Computed properties of PrBiS2Cl2 (P4mm)

This crystal was modelled from PrBiTe2Cl2 (P4mm; itself made from PrTeCl by substitution) by replacing Te by S.

We optimised the atoms and lattice with plane-wave PBE+D3(BJ) in VASP, keeping the symmetry. For comparison we relaxed it with the machine-learned potential SevenNet-0+D3(BJ).

Computing times, on virtual CPUs of a shared server
Method | k-points | One run
PBE+D3(BJ) (VASP) | 5×5×3 | 4.5 min on 1 CPU
HSE06 (VASP) | 3×3×2 | 5.6 min on 2 CPUs
SevenNet-0+D3(BJ) | n/a | under 1 s on 1 CPU
One run is the wall time to compute the 6-atom cell from scratch, at fixed geometry with those k-points, plus any analysis of its bands, orbitals and charges, which differs between methods.

A machine-learned potential finds that this structure, once disturbed, distorts and gains at least 26 meV per atom. The last PBE+D3(BJ) run on this cell left a force of 0.12 eV/Å, so it isn't at rest in the electronic state that this run found. The formation energy's elemental references include the S8 molecule. PBE+D3(BJ): Without U the 4f levels lie too near the Fermi level. The spins were started parallel, and another order may lie lower.

{"space_group": "P4mm (No. 99)", "abc_angstrom": [4.219, 4.219, 7.598], "angles": [90, 90, 90], "sites": [["Cl", "2c", 0, 0.5, 0.0153], ["S", "1a", 0, 0, 0.3659], ["S", "1b", 0.5, 0.5, 0.6388], ["Pr", "1b", 0.5, 0.5, 0.2559], ["Bi", "1a", 0, 0, 0.7088]]}

Bi has 5 S at 2.61 to 3.03 Å.

Method | Formation energy (eV/atom) | Spin moment per atom (μB) | Volume per atom (Å³)
PBE+D3(BJ) | −1.458 | 0.33 | 22.54
SevenNet-0+D3(BJ) | −1.536 | n/a | 23.12

It has no band gap in PBE+D3(BJ).

At 0 K, SevenNet-0+D3(BJ) finds it unstable, with imaginary vibration at the zone centre (down to 90i cm⁻¹).